Relaxed structures: CdGeP2

Biaxial strain was applied to CdGeP2 in the (0001) plane. Positive strain is tensile. Indices refer to the conventional cell of the ordered crystal (R3m). The atoms and the rest of the lattice relaxed, so that the only stress is the imposed one.

CdGeP2 (R3m), -3% biaxial strain in the (0001) plane, relaxed in PBEsol (VASP):
{"group": "R3m", "cell": {"a": 3.89, "c": 20.061}, "sites": [["Cd", "3a", 0, 0, 0.9992], ["Ge", "3a", 0, 0, 0.5065], ["P", "3a", 0, 0, 0.1262], ["P", "3a", 0, 0, 0.6182]]}

CdGeP2 (R3m), -1.5% biaxial strain in the (0001) plane, relaxed in PBEsol (VASP):
{"group": "R3m", "cell": {"a": 3.951, "c": 19.847}, "sites": [["Cd", "3a", 0, 0, 0.0024], ["Ge", "3a", 0, 0, 0.4937], ["P", "3a", 0, 0, 0.3805], ["P", "3a", 0, 0, 0.8734]]}

CdGeP2 (R3m), +1.5% biaxial strain in the (0001) plane, relaxed in PBEsol (VASP):
{"group": "R3m", "cell": {"a": 4.071, "c": 19.442}, "sites": [["Cd", "3a", 0, 0, 0.9948], ["Ge", "3a", 0, 0, 0.5058], ["P", "3a", 0, 0, 0.1275], ["P", "3a", 0, 0, 0.622]]}

CdGeP2 (R3m), +3% biaxial strain in the (0001) plane, relaxed in PBEsol (VASP):
{"group": "R3m", "cell": {"a": 4.131, "c": 19.262}, "sites": [["Cd", "3a", 0, 0, 0.9935], ["Ge", "3a", 0, 0, 0.5056], ["P", "3a", 0, 0, 0.1278], ["P", "3a", 0, 0, 0.6231]]}

CdGeP2 (R3m), +3% biaxial strain in the (0001) plane, other dimensions held, relaxed in PBEsol (VASP):
{"group": "R3m", "cell": {"a": 4.131, "c": 19.64}, "sites": [["Cd", "3a", 0, 0, 0.9941], ["Ge", "3a", 0, 0, 0.5061], ["P", "3a", 0, 0, 0.1277], ["P", "3a", 0, 0, 0.6221]]}
